Relaxed structures: InAl3P2As2

A uniaxial stress strained InAl3P2As2 along [100]. Positive strain is tensile. Indices refer to the conventional cell of the ordered crystal (Amm2). On the tetragonal axes of the simpler crystal in which Al and In aren't told apart, [100] is of the type <100>. The atoms and the rest of the lattice relaxed, so that the only stress is the imposed one.

InAl3P2As2 (Amm2), relaxed in r2SCAN (VASP):
{"group": "Amm2", "cell": {"a": 4.008, "b": 8.045, "c": 11.355}, "sites": [["Al", "2b", 0.5, 0, 0.0043], ["Al", "4d", 0, 0.2495, 0.7458], ["As", "2a", 0, 0, 0.3635], ["As", "2a", 0, 0, 0.8749], ["In", "2b", 0.5, 0, 0.5049], ["P", "4e", 0.5, 0.2391, 0.1304]]}

InAl3P2As2 (Amm2), relaxed in LDA (GPAW):
{"group": "Amm2", "cell": {"a": 3.977, "b": 7.973, "c": 11.242}, "sites": [["Al", "2b", 0.5, 0, 0.0043], ["Al", "4d", 0, 0.2488, 0.7458], ["As", "2a", 0, 0, 0.3641], ["As", "2a", 0, 0, 0.8751], ["In", "2b", 0.5, 0, 0.5048], ["P", "4e", 0.5, 0.2399, 0.1301]]}

InAl3P2As2 (Amm2), +1.2% uniaxial strain along [100], relaxed in r2SCAN (VASP):
{"group": "Amm2", "cell": {"a": 4.056, "b": 8.043, "c": 11.288}, "sites": [["Al", "2b", 0.5, 0, 0.0041], ["Al", "4d", 0, 0.2494, 0.7454], ["As", "2a", 0, 0, 0.3639], ["As", "2a", 0, 0, 0.8753], ["In", "2b", 0.5, 0, 0.5042], ["P", "4e", 0.5, 0.2392, 0.1309]]}

InAl3P2As2 (Amm2), +1.2% uniaxial strain along [100], relaxed in PBEsol (VASP):
{"group": "Amm2", "cell": {"a": 4.055, "b": 8.036, "c": 11.266}, "sites": [["Al", "2b", 0.5, 0, 0.0042], ["Al", "4d", 0, 0.2488, 0.7451], ["As", "2a", 0, 0, 0.3641], ["As", "2a", 0, 0, 0.8756], ["In", "2b", 0.5, 0, 0.5043], ["P", "4e", 0.5, 0.2396, 0.1308]]}

InAl3P2As2 (Amm2), +2.4% uniaxial strain along [100], relaxed in r2SCAN (VASP):
{"group": "Amm2", "cell": {"a": 4.104, "b": 8.042, "c": 11.219}, "sites": [["Al", "2b", 0.5, 0, 0.0039], ["Al", "4d", 0, 0.2493, 0.7449], ["As", "2a", 0, 0, 0.3642], ["As", "2a", 0, 0, 0.8758], ["In", "2b", 0.5, 0, 0.5035], ["P", "4e", 0.5, 0.2393, 0.1313]]}

InAl3P2As2 (Amm2), +2.4% uniaxial strain along [100], relaxed in PBEsol (VASP):
{"group": "Amm2", "cell": {"a": 4.103, "b": 8.034, "c": 11.192}, "sites": [["Al", "2b", 0.5, 0, 0.004], ["Al", "4d", 0, 0.2487, 0.7446], ["As", "2a", 0, 0, 0.3645], ["As", "2a", 0, 0, 0.8761], ["In", "2b", 0.5, 0, 0.5036], ["P", "4e", 0.5, 0.2397, 0.1313]]}

InAl3P2As2 (Amm2), +3.6% uniaxial strain along [100], relaxed in r2SCAN (VASP):
{"group": "Amm2", "cell": {"a": 4.152, "b": 8.042, "c": 11.148}, "sites": [["Al", "2b", 0.5, 0, 0.0038], ["Al", "4d", 0, 0.2492, 0.7445], ["As", "2a", 0, 0, 0.3646], ["As", "2a", 0, 0, 0.8762], ["In", "2b", 0.5, 0, 0.5028], ["P", "4e", 0.5, 0.2393, 0.1318]]}

InAl3P2As2 (Amm2), +3.6% uniaxial strain along [100], relaxed in PBEsol (VASP):
{"group": "Amm2", "cell": {"a": 4.152, "b": 8.034, "c": 11.117}, "sites": [["Al", "2b", 0.5, 0, 0.0039], ["Al", "4d", 0, 0.2485, 0.7441], ["As", "2a", 0, 0, 0.3648], ["As", "2a", 0, 0, 0.8766], ["In", "2b", 0.5, 0, 0.5028], ["P", "4e", 0.5, 0.2398, 0.1319]]}

InAl3P2As2 (Amm2), +3.6% uniaxial strain along [100], relaxed in LDA (GPAW):
{"group": "Amm2", "cell": {"a": 4.12, "b": 7.968, "c": 11.024}, "sites": [["Al", "2b", 0.5, 0, 0.0037], ["Al", "4d", 0, 0.2484, 0.7443], ["As", "2a", 0, 0, 0.3651], ["As", "2a", 0, 0, 0.8767], ["In", "2b", 0.5, 0, 0.5025], ["P", "4e", 0.5, 0.2403, 0.1317]]}

InAl3P2As2 (Amm2), +3.6% uniaxial strain along [100], other dimensions held, relaxed in r2SCAN (VASP):
{"group": "Amm2", "cell": {"a": 4.152, "b": 8.045, "c": 11.355}, "sites": [["Al", "2b", 0.5, 0, 0.0039], ["Al", "4d", 0, 0.2494, 0.7447], ["As", "2a", 0, 0, 0.3647], ["As", "2a", 0, 0, 0.8762], ["In", "2b", 0.5, 0, 0.5027], ["P", "4e", 0.5, 0.2395, 0.1315]]}

InAl3P2As2 (Amm2), +3.6% uniaxial strain along [100], other dimensions held, relaxed in PBEsol (VASP):
{"group": "Amm2", "cell": {"a": 4.152, "b": 8.038, "c": 11.336}, "sites": [["Al", "2b", 0.5, 0, 0.004], ["Al", "4d", 0, 0.2489, 0.7444], ["As", "2a", 0, 0, 0.3651], ["As", "2a", 0, 0, 0.8764], ["In", "2b", 0.5, 0, 0.5028], ["P", "4e", 0.5, 0.2399, 0.1315]]}
